Relaxed structures: PdSb

Films of PdSb with (11-20) faces were cut to different thicknesses. Each has the bulk's composition, and bare surfaces. The in-plane lattice was held at the bulk's, and all atoms relaxed.

The (11-20) surface of PdSb (P63/mmc), 4.1 Å film, relaxed in LDA (Quantum ESPRESSO):
8
Lattice="5.5371 0 0 0 7.0317 0 0 0 15.0318" pbc="T T F"
Sb 4.153 1.758 6.224
Sb 1.384 5.274 6.224
Pd 0 0 7.516
Pd 2.769 0 7.516
Pd 0 3.516 7.516
Pd 2.769 3.516 7.516
Sb 1.384 1.758 8.808
Sb 4.153 5.274 8.808

The (11-20) surface of PdSb (P63/mmc), 6.1 Å film, relaxed in LDA (Quantum ESPRESSO):
12
Lattice="5.5371 0 0 0 7.0317 0 0 0 17.0636" pbc="T T F"
Sb 4.153 1.223 6.51
Sb 1.384 5.809 6.51
Pd 0 3.516 6.749
Pd 2.769 3.516 6.749
Pd 0 0 8.532
Pd 2.769 0 8.532
Sb 1.384 2.242 8.532
Sb 4.153 4.79 8.532
Pd 0 3.516 10.314
Pd 2.769 3.516 10.314
Sb 4.153 1.223 10.553
Sb 1.384 5.809 10.553

The (11-20) surface of PdSb (P63/mmc), 8.1 Å film, relaxed in LDA (Quantum ESPRESSO):
16
Lattice="5.5371 0 0 0 7.0317 0 0 0 19.0954" pbc="T T F"
Sb 4.153 1.247 6.476
Sb 1.384 5.784 6.476
Pd 0 3.516 6.746
Pd 2.769 3.516 6.746
Pd 0 0 8.457
Pd 2.769 0 8.457
Sb 1.384 2.313 8.582
Sb 4.153 4.718 8.582
Sb 4.153 1.203 10.514
Sb 1.384 5.829 10.514
Pd 0 3.516 10.638
Pd 2.769 3.516 10.638
Pd 0 0 12.349
Pd 2.769 0 12.349
Sb 1.384 2.269 12.619
Sb 4.153 4.763 12.619
